PbSnHfTiO6 (F-43m)

This crystal was built from SrSnHfTiO6 (F-43m) by replacing Sr by Pb.

Method
VASP relaxed the cell in PBEsol, with PBE PAW potentials (O, Ti_sv, Sn_d, Hf_pv, Pb_d), a 520 eV cutoff, Gaussian smearing of 0.02 eV. That geometry also served for the hybrid HSE06 (VASP). A copy was also relaxed with the machine-learned potential MACE-MPA-0.

Computing times, on virtual CPUs of a shared server
Method | k-points | One run
PBEsol (VASP) | 5×5×5 | 1.8 min on 1 CPU
LAK (VASP) | 5×5×5 | 3.9 min on 1 CPU
HSE06 (VASP) | 3×3×3 | 11 min on 2 CPUs
MACE-MPA-0 | n/a | under 1 s on 1 CPU
One run is the wall time to compute the 10-atom cell from scratch, at fixed geometry with those k-points, plus any analysis of its bands, orbitals and charges, which differs between methods.

A machine-learned potential finds that this structure, once disturbed, distorts and gains at least 49 meV per atom. The HSE06 k-mesh misses a band edge, which was reached by a step of 0.70 eV along the PBEsol bands. Spin-orbit coupling is left out of the properties listed below, though the crystal holds Pb. A review of the runs doubts the band gap from HSE06 (VASP), as the step to a band edge, which was taken from another method's bands, may not hold here.

Structure
The crystal is cubic (F-43m). Its primitive cell in POSCAR format:
PbSnHfTiO6
1.0
0 4.0031 4.0031
4.0031 0 4.0031
4.0031 4.0031 0
O Ti Pb Sn Hf
6 1 1 1 1
Direct
0.7435 0.2565 0.2565
0.2565 0.7435 0.7435
0.2565 0.7435 0.2565
0.7435 0.2565 0.7435
0.2565 0.2565 0.7435
0.7435 0.7435 0.2565
0.5 0.5 0.5
0.75 0.75 0.75
0.25 0.25 0.25
0 0 0

Properties
Method | Band gap (eV) | Formation energy (eV/atom) | Volume per atom (Å³) | Harmonic-mean electron mass (m_e)
PBEsol | 2.02 | −2.469 | 12.83 | 0.250
HSE06 | 3.59 | n/a | n/a | n/a
MACE-MPA-0 | n/a | −2.519 | 13.30 | n/a

In PBEsol the gap is direct; the valence edge is mainly O p and Sn s; the conduction edge is mainly Sn p and Pb p. LAK in the program VASP disagrees on the harmonic-mean electron mass, giving 0.874 m_e.

Stability
At 0 K, MACE-MPA-0 finds it unstable, with imaginary vibration at the zone centre (down to 168i cm⁻¹).